Relaxed structures: Na2Li2NpO5

Films of Na2Li2NpO5 with (010) faces were cut to different thicknesses. Each has the bulk's composition, and bare surfaces. Indices refer to the conventional cell of the ordered crystal (Cm). The in-plane lattice was held at the bulk's, and all atoms relaxed.

The (010) surface of Na2Li2NpO5 (Cm), 4.5 Å film, spin-polarized, relaxed in PBEsol:
20
Lattice="7.2333 -0.0008 0 -0.1229 7.1225 0 0 0 15.2432" pbc="T T F"
Na 0.598 2.186 6.319
Na 5.045 0.565 6.419
O 3.019 1.749 6.369
Np 3.646 3.619 6.446
O 1.77 4.258 6.436
O 5.574 3.051 6.545
O 4.269 5.481 6.56
Li 1.763 6.193 6.72
O -0.067 6.958 6.735
Li 6.257 5.11 6.875
Li 2.701 1.549 8.368
Li 5.441 2.631 8.523
O 3.611 3.396 8.508
O 0.713 1.92 8.683
O 1.896 6.612 8.698
Np 0.091 0.058 8.797
O 5.448 0.696 8.807
Na 1.367 4.127 8.824
O 6.574 5.31 8.874
Na 4.154 5.747 8.924

The (010) surface of Na2Li2NpO5 (Cm), 6.7 Å film, spin-polarized, relaxed in PBEsol:
30
Lattice="7.2333 -0.0008 0 -0.1229 7.1225 0 0 0 17.4864" pbc="T T F"
Na 5.05 0.598 6.424
Na 0.634 2.163 6.397
O 3.045 1.765 6.481
O 5.56 3.062 6.535
Np 3.662 3.601 6.526
O 1.805 4.232 6.452
O 4.254 5.458 6.474
O -0.057 6.961 6.68
Li 6.243 5.082 6.824
Li 1.786 6.197 6.757
Np 0.021 0.011 8.743
O 5.343 0.733 8.743
Li 2.696 1.483 8.743
O 0.654 1.959 8.743
Li 5.725 2.688 8.743
O 3.622 3.51 8.743
Na 1.266 4.143 8.743
O 6.459 5.178 8.743
Na 4.099 5.895 8.743
O 1.899 6.55 8.743
Li 6.243 5.082 10.662
Li 1.786 6.197 10.729
O -0.057 6.961 10.806
O 3.045 1.765 11.005
O 5.56 3.062 10.951
Np 3.662 3.601 10.961
O 1.805 4.232 11.034
O 4.254 5.458 11.012
Na 5.05 0.598 11.063
Na 0.634 2.163 11.089

The (010) surface of Na2Li2NpO5 (Cm), 9.0 Å film, spin-polarized, relaxed in PBEsol:
40
Lattice="7.2333 -0.0008 0 -0.1229 7.1225 0 0 0 19.7296" pbc="T T F"
Na 5.068 0.588 6.421
O 3.068 1.766 6.397
Na 0.651 2.141 6.37
O 1.811 4.229 6.437
Np 3.673 3.599 6.499
O 4.264 5.459 6.504
O 5.58 3.068 6.554
Li 1.77 6.192 6.733
O -0.056 6.919 6.701
Li 6.246 5.092 6.853
O 5.394 0.708 8.741
O 0.651 1.937 8.695
Li 5.66 2.687 8.744
O 3.625 3.481 8.696
Na 1.276 4.17 8.731
O 1.882 6.578 8.74
Np 0.047 0.013 8.781
Li 2.673 1.488 8.845
O 6.487 5.228 8.829
Na 4.101 5.876 8.774
O 2.932 1.667 10.901
Np 3.602 3.574 10.949
Li 6.228 5.049 10.885
Na 4.954 0.608 10.999
Na 0.546 2.315 10.955
O 5.56 3.017 10.99
O 1.716 4.27 10.989
O 4.206 5.497 11.035
Li 1.982 6.249 10.986
O -0.053 7.043 11.034
Li 2.691 1.531 12.876
Li 5.448 2.63 12.996
O 3.623 3.357 13.029
Np 0.117 0.038 13.231
O 0.709 1.899 13.225
O 1.902 6.63 13.175
O 5.489 0.667 13.292
Na 1.39 4.149 13.309
O 6.623 5.327 13.333
Na 4.206 5.702 13.36
